Relaxed structures: Mg3In2O6

In Mg3In2O6, every In atom was replaced by Al, Sc, Ga or La. Each began in the structure of Mg3In2O6, and the atoms and the lattice relaxed within its symmetry.

Mg3In2O6 (R3m), relaxed in HSE06 (our DFT code):
{"group": "R3m", "cell": {"a": 3.421, "c": 41.396}, "sites": [["In", "3a", 0, 0, 0.1373], ["In", "3a", 0, 0, 0.9992], ["Mg", "3a", 0, 0, 0.2608], ["Mg", "3a", 0, 0, 0.7382], ["Mg", "3a", 0, 0, 0.8678], ["O", "3a", 0, 0, 0.0855], ["O", "3a", 0, 0, 0.1899], ["O", "3a", 0, 0, 0.3085], ["O", "3a", 0, 0, 0.6915], ["O", "3a", 0, 0, 0.8063], ["O", "3a", 0, 0, 0.9151]]}

Mg3In2O6 (R3m), relaxed in PBEsol (our DFT code):
{"group": "R3m", "cell": {"a": 3.434, "c": 41.296}, "sites": [["In", "3a", 0, 0, 0.1374], ["In", "3a", 0, 0, 0.9988], ["Mg", "3a", 0, 0, 0.2602], ["Mg", "3a", 0, 0, 0.7383], ["Mg", "3a", 0, 0, 0.8673], ["O", "3a", 0, 0, 0.0855], ["O", "3a", 0, 0, 0.1903], ["O", "3a", 0, 0, 0.3082], ["O", "3a", 0, 0, 0.6914], ["O", "3a", 0, 0, 0.8076], ["O", "3a", 0, 0, 0.915]]}

Mg3In2O6 (R3m), relaxed in AM05 (VASP):
{"group": "R3m", "cell": {"a": 3.437, "c": 41.425}, "sites": [["In", "3a", 0, 0, 0.0011], ["In", "3a", 0, 0, 0.8627], ["Mg", "3a", 0, 0, 0.1326], ["Mg", "3a", 0, 0, 0.2617], ["Mg", "3a", 0, 0, 0.7397], ["O", "3a", 0, 0, 0.085], ["O", "3a", 0, 0, 0.1926], ["O", "3a", 0, 0, 0.3085], ["O", "3a", 0, 0, 0.6918], ["O", "3a", 0, 0, 0.8098], ["O", "3a", 0, 0, 0.9145]]}

Mg3In2O6 (R3m), relaxed in r2SCAN+rVV10 (our DFT code):
{"group": "R3m", "cell": {"a": 3.421, "c": 41.183}, "sites": [["In", "3a", 0, 0, 0.0012], ["In", "3a", 0, 0, 0.8626], ["Mg", "3a", 0, 0, 0.1325], ["Mg", "3a", 0, 0, 0.2618], ["Mg", "3a", 0, 0, 0.7398], ["O", "3a", 0, 0, 0.0849], ["O", "3a", 0, 0, 0.1926], ["O", "3a", 0, 0, 0.3086], ["O", "3a", 0, 0, 0.6919], ["O", "3a", 0, 0, 0.8096], ["O", "3a", 0, 0, 0.9146]]}

Mg3In2O6 (R3m), relaxed in HSEsol (our DFT code):
{"group": "R3m", "cell": {"a": 3.4, "c": 41.029}, "sites": [["In", "3a", 0, 0, 0.1373], ["In", "3a", 0, 0, 0.9991], ["Mg", "3a", 0, 0, 0.2606], ["Mg", "3a", 0, 0, 0.7382], ["Mg", "3a", 0, 0, 0.8676], ["O", "3a", 0, 0, 0.0855], ["O", "3a", 0, 0, 0.19], ["O", "3a", 0, 0, 0.3085], ["O", "3a", 0, 0, 0.6914], ["O", "3a", 0, 0, 0.8066], ["O", "3a", 0, 0, 0.9152]]}

Mg3In2O6 (R3m), relaxed in LDA (CP2K):
{"group": "R3m", "cell": {"a": 3.421, "c": 41.134}, "sites": [["In", "3a", 0, 0, 0.0013], ["In", "3a", 0, 0, 0.8627], ["Mg", "3a", 0, 0, 0.1329], ["Mg", "3a", 0, 0, 0.2619], ["Mg", "3a", 0, 0, 0.7398], ["O", "3a", 0, 0, 0.0851], ["O", "3a", 0, 0, 0.1918], ["O", "3a", 0, 0, 0.3089], ["O", "3a", 0, 0, 0.6916], ["O", "3a", 0, 0, 0.8098], ["O", "3a", 0, 0, 0.9144]]}

Mg3Al2O6 (R3m), relaxed in r2SCAN+rVV10 (our DFT code):
{"group": "R3m", "cell": {"a": 3.132, "c": 40.321}, "sites": [["Al", "3a", 0, 0, 0.0021], ["Al", "3a", 0, 0, 0.136], ["Mg", "3a", 0, 0, 0.264], ["Mg", "3a", 0, 0, 0.7402], ["Mg", "3a", 0, 0, 0.8651], ["O", "3a", 0, 0, 0.0893], ["O", "3a", 0, 0, 0.1827], ["O", "3a", 0, 0, 0.3127], ["O", "3a", 0, 0, 0.6914], ["O", "3a", 0, 0, 0.8026], ["O", "3a", 0, 0, 0.9138]]}

Mg3Al2O6 (R3m), relaxed in HSEsol (our DFT code):
{"group": "R3m", "cell": {"a": 3.119, "c": 40.115}, "sites": [["Al", "3a", 0, 0, 0.0021], ["Al", "3a", 0, 0, 0.136], ["Mg", "3a", 0, 0, 0.264], ["Mg", "3a", 0, 0, 0.7403], ["Mg", "3a", 0, 0, 0.865], ["O", "3a", 0, 0, 0.0894], ["O", "3a", 0, 0, 0.1826], ["O", "3a", 0, 0, 0.3128], ["O", "3a", 0, 0, 0.6914], ["O", "3a", 0, 0, 0.8026], ["O", "3a", 0, 0, 0.9137]]}

Mg3Sc2O6 (R3m), relaxed in r2SCAN+rVV10 (our DFT code):
{"group": "R3m", "cell": {"a": 3.343, "c": 41.097}, "sites": [["Mg", "3a", 0, 0, 0.1325], ["Mg", "3a", 0, 0, 0.2615], ["Mg", "3a", 0, 0, 0.738], ["O", "3a", 0, 0, 0.0848], ["O", "3a", 0, 0, 0.1955], ["O", "3a", 0, 0, 0.3086], ["O", "3a", 0, 0, 0.6903], ["O", "3a", 0, 0, 0.8118], ["O", "3a", 0, 0, 0.9139], ["Sc", "3a", 0, 0, 0.8632], ["Sc", "3a", 0, 0, 0]]}

Mg3Sc2O6 (R3m), relaxed in HSEsol (our DFT code):
{"group": "R3m", "cell": {"a": 3.327, "c": 40.883}, "sites": [["Mg", "3a", 0, 0, 0.1325], ["Mg", "3a", 0, 0, 0.2615], ["Mg", "3a", 0, 0, 0.7379], ["O", "3a", 0, 0, 0.0848], ["O", "3a", 0, 0, 0.1956], ["O", "3a", 0, 0, 0.3087], ["O", "3a", 0, 0, 0.6901], ["O", "3a", 0, 0, 0.812], ["O", "3a", 0, 0, 0.9138], ["Sc", "3a", 0, 0, 0.8632], ["Sc", "3a", 0, 0, 0.9999]]}

Mg3Ga2O6 (R3m), relaxed in r2SCAN+rVV10 (our DFT code):
{"group": "R3m", "cell": {"a": 3.209, "c": 40.585}, "sites": [["Ga", "3a", 0, 0, 0.0015], ["Ga", "3a", 0, 0, 0.1363], ["Mg", "3a", 0, 0, 0.2631], ["Mg", "3a", 0, 0, 0.74], ["Mg", "3a", 0, 0, 0.8657], ["O", "3a", 0, 0, 0.088], ["O", "3a", 0, 0, 0.1848], ["O", "3a", 0, 0, 0.3116], ["O", "3a", 0, 0, 0.6917], ["O", "3a", 0, 0, 0.8032], ["O", "3a", 0, 0, 0.9141]]}

Mg3Ga2O6 (R3m), relaxed in HSEsol (our DFT code):
{"group": "R3m", "cell": {"a": 3.192, "c": 40.406}, "sites": [["Ga", "3a", 0, 0, 0.0015], ["Ga", "3a", 0, 0, 0.1363], ["Mg", "3a", 0, 0, 0.2632], ["Mg", "3a", 0, 0, 0.7399], ["Mg", "3a", 0, 0, 0.8657], ["O", "3a", 0, 0, 0.088], ["O", "3a", 0, 0, 0.1847], ["O", "3a", 0, 0, 0.3118], ["O", "3a", 0, 0, 0.6915], ["O", "3a", 0, 0, 0.8031], ["O", "3a", 0, 0, 0.9141]]}

Mg3La2O6 (R3m), unstable to distortion according to a learned potential, relaxed in PBEsol (our DFT code) (doubtful: two programs disagree under PBEsol):
{"group": "R3m", "cell": {"a": 3.732, "c": 41.315}, "sites": [["La", "3a", 0, 0, 0.1403], ["La", "3a", 0, 0, 0.991], ["Mg", "3a", 0, 0, 0.255], ["Mg", "3a", 0, 0, 0.7328], ["Mg", "3a", 0, 0, 0.8712], ["O", "3a", 0, 0, 0.0838], ["O", "3a", 0, 0, 0.1991], ["O", "3a", 0, 0, 0.3023], ["O", "3a", 0, 0, 0.6876], ["O", "3a", 0, 0, 0.8192], ["O", "3a", 0, 0, 0.9177]]}

Mg3La2O6 (R3m), unstable to distortion according to a learned potential, relaxed in r2SCAN (our DFT code) (doubtful: two programs disagree under PBEsol):
{"group": "R3m", "cell": {"a": 3.747, "c": 41.476}, "sites": [["La", "3a", 0, 0, 0.1405], ["La", "3a", 0, 0, 0.9906], ["Mg", "3a", 0, 0, 0.2546], ["Mg", "3a", 0, 0, 0.7327], ["Mg", "3a", 0, 0, 0.8714], ["O", "3a", 0, 0, 0.0838], ["O", "3a", 0, 0, 0.1995], ["O", "3a", 0, 0, 0.3017], ["O", "3a", 0, 0, 0.6879], ["O", "3a", 0, 0, 0.8197], ["O", "3a", 0, 0, 0.9176]]}

Mg3La2O6 (R3m), unstable to distortion according to a learned potential, relaxed in AM05 (VASP):
{"group": "R3m", "cell": {"a": 3.734, "c": 41.439}, "sites": [["La", "3a", 0, 0, 0.0089], ["La", "3a", 0, 0, 0.8597], ["Mg", "3a", 0, 0, 0.1289], ["Mg", "3a", 0, 0, 0.2671], ["Mg", "3a", 0, 0, 0.745], ["O", "3a", 0, 0, 0.0825], ["O", "3a", 0, 0, 0.1809], ["O", "3a", 0, 0, 0.3123], ["O", "3a", 0, 0, 0.6976], ["O", "3a", 0, 0, 0.8011], ["O", "3a", 0, 0, 0.9161]]}

Mg3La2O6 (R3m), unstable to distortion according to a learned potential, relaxed in r2SCAN+rVV10 (our DFT code):
{"group": "R3m", "cell": {"a": 3.734, "c": 41.404}, "sites": [["La", "3a", 0, 0, 0.1404], ["La", "3a", 0, 0, 0.9906], ["Mg", "3a", 0, 0, 0.2546], ["Mg", "3a", 0, 0, 0.7327], ["Mg", "3a", 0, 0, 0.8714], ["O", "3a", 0, 0, 0.0837], ["O", "3a", 0, 0, 0.1995], ["O", "3a", 0, 0, 0.3017], ["O", "3a", 0, 0, 0.6879], ["O", "3a", 0, 0, 0.8198], ["O", "3a", 0, 0, 0.9176]]}

Mg3La2O6 (R3m), unstable to distortion according to a learned potential, relaxed in HSEsol (our DFT code):
{"group": "R3m", "cell": {"a": 3.72, "c": 41.087}, "sites": [["La", "3a", 0, 0, 0.1405], ["La", "3a", 0, 0, 0.9905], ["Mg", "3a", 0, 0, 0.2547], ["Mg", "3a", 0, 0, 0.7327], ["Mg", "3a", 0, 0, 0.8715], ["O", "3a", 0, 0, 0.0839], ["O", "3a", 0, 0, 0.1994], ["O", "3a", 0, 0, 0.3019], ["O", "3a", 0, 0, 0.6877], ["O", "3a", 0, 0, 0.8194], ["O", "3a", 0, 0, 0.9177]]}

Mg3La2O6 (R3m), unstable to distortion according to a learned potential, relaxed in LDA (CP2K):
{"group": "R3m", "cell": {"a": 3.724, "c": 41.212}, "sites": [["La", "3a", 0, 0, 0.0093], ["La", "3a", 0, 0, 0.8598], ["Mg", "3a", 0, 0, 0.1288], ["Mg", "3a", 0, 0, 0.2673], ["Mg", "3a", 0, 0, 0.745], ["O", "3a", 0, 0, 0.0822], ["O", "3a", 0, 0, 0.1806], ["O", "3a", 0, 0, 0.3126], ["O", "3a", 0, 0, 0.6977], ["O", "3a", 0, 0, 0.8007], ["O", "3a", 0, 0, 0.9161]]}

Mg3Ga2O6 (R3m), held on the lattice of Mg3In2O6, relaxed in HSE06 (our DFT code):
{"group": "R3m", "cell": {"a": 3.421, "c": 41.395}, "sites": [["Ga", "3a", 0, 0, 0.8637], ["Ga", "3a", 0, 0, 0.9981], ["Mg", "3a", 0, 0, 0.1361], ["Mg", "3a", 0, 0, 0.2585], ["Mg", "3a", 0, 0, 0.7376], ["O", "3a", 0, 0, 0.0865], ["O", "3a", 0, 0, 0.1968], ["O", "3a", 0, 0, 0.3081], ["O", "3a", 0, 0, 0.6876], ["O", "3a", 0, 0, 0.8161], ["O", "3a", 0, 0, 0.9112]]}

Mg3Ga2O6 (R3m), held on the lattice of Mg3In2O6, relaxed in PBEsol (our DFT code):
{"group": "R3m", "cell": {"a": 3.434, "c": 41.296}, "sites": [["Ga", "3a", 0, 0, 0.8637], ["Ga", "3a", 0, 0, 0.998], ["Mg", "3a", 0, 0, 0.1363], ["Mg", "3a", 0, 0, 0.2583], ["Mg", "3a", 0, 0, 0.7377], ["O", "3a", 0, 0, 0.0866], ["O", "3a", 0, 0, 0.1967], ["O", "3a", 0, 0, 0.308], ["O", "3a", 0, 0, 0.6876], ["O", "3a", 0, 0, 0.8159], ["O", "3a", 0, 0, 0.9112]]}

Mg3Ga2O6 (R3m), held on the lattice of Mg3In2O6, relaxed in r2SCAN+rVV10 (our DFT code):
{"group": "R3m", "cell": {"a": 3.421, "c": 41.183}, "sites": [["Ga", "3a", 0, 0, 0.0019], ["Ga", "3a", 0, 0, 0.1363], ["Mg", "3a", 0, 0, 0.2623], ["Mg", "3a", 0, 0, 0.7416], ["Mg", "3a", 0, 0, 0.8638], ["O", "3a", 0, 0, 0.0888], ["O", "3a", 0, 0, 0.1841], ["O", "3a", 0, 0, 0.3123], ["O", "3a", 0, 0, 0.692], ["O", "3a", 0, 0, 0.8033], ["O", "3a", 0, 0, 0.9135]]}

Mg3Ga2O6 (R3m), held on the lattice of Mg3In2O6, relaxed in HSEsol (our DFT code):
{"group": "R3m", "cell": {"a": 3.401, "c": 41.029}, "sites": [["Ga", "3a", 0, 0, 0.8637], ["Ga", "3a", 0, 0, 0.998], ["Mg", "3a", 0, 0, 0.1361], ["Mg", "3a", 0, 0, 0.2585], ["Mg", "3a", 0, 0, 0.7375], ["O", "3a", 0, 0, 0.0865], ["O", "3a", 0, 0, 0.1968], ["O", "3a", 0, 0, 0.3082], ["O", "3a", 0, 0, 0.6874], ["O", "3a", 0, 0, 0.8161], ["O", "3a", 0, 0, 0.9111]]}
